CsSbF4 (C2)

This crystal was modelled from CsAsF4 (C2) by replacing As by Sb.

We optimised the atoms and lattice with plane-wave r2SCAN in VASP, keeping the symmetry. For comparison we relaxed it with the hybrid HSE06 (VASP) and PBEsol (GPAW).

Computing times, on virtual CPUs of a shared Intel Xeon server
Method | k-points | One run
r2SCAN (VASP) | 6×6×4 | not given
r2SCAN (GPAW) | 6×6×4 | 2.7 min on 4 CPUs
PBEsol (GPAW) | 6×6×4 | 1.8 min on 2 CPUs
SCAN (VASP) | 6×6×4 | not given
SCAN+rVV10 (VASP) | 6×6×4 | not given
HSE06 (VASP) | 4×4×3 | not given
DD-r2SCANH (VASP) | 4×4×3 | not given
One run is the wall time to compute the 6-atom cell from scratch, at fixed geometry with those k-points, plus any analysis of its bands, orbitals and charges, which differs between methods. One run of DD-r2SCANH (VASP) leaves out the run for its permittivity. Semilocal runs correct the energies, forces and stresses of HSE06 (VASP) for a coarse k-mesh, and a single run's time leaves them out.

Spin-orbit coupling is left out of the properties listed below, though the crystal holds Sb. The HSE06 k-mesh is coarse, which can put its gap about 0.05 eV off.

The crystal is monoclinic (C2). Its primitive cell in extended XYZ format, in Å:
6
Lattice="3.9725 -2.4769 -0.3262 3.9725 2.4769 -0.3262 -1.3481 0 6.7182" pbc="T T T"
F 3.799 0.101 5.011
F 2.798 0.101 1.055
F 4.604 1.16 2.662
F 1.993 1.16 3.404
Sb 3.298 -0.241 3.033
Cs 3.972 2.467 -0.326

Cs has 8 F at 2.98 to 3.32 Å; Sb has 4 F at 1.95 to 2.07 Å.

Band gap (eV): r2SCAN gives 4.82, HSE06 gives 5.66, PBEsol gives 4.29
Formation energy (eV/atom): r2SCAN gives −2.753, HSE06 gives −2.620, PBEsol gives −2.545
Volume per atom (Å³): r2SCAN gives 21.67, HSE06 gives 22.85, PBEsol gives 21.63
Harmonic-mean electron mass (m_e): r2SCAN gives 1.296, HSE06 gives 1.258, PBEsol gives 1.398
Harmonic-mean hole mass (m_e): HSE06 gives 3.83

In r2SCAN the gap is direct; the valence edge is mainly F p and Sb s; the conduction edge is mainly Sb p and F p. The hybrid DD-r2SCANH in the program VASP disagrees on the band gap, giving 7.97 eV. Local-orbital LDA in the program SIESTA disagrees on the volume per atom, giving 19.25 Å³.

At 0 K, the machine-learned potential PET-MAD-S 1.6 finds almost no stiffness against one strain.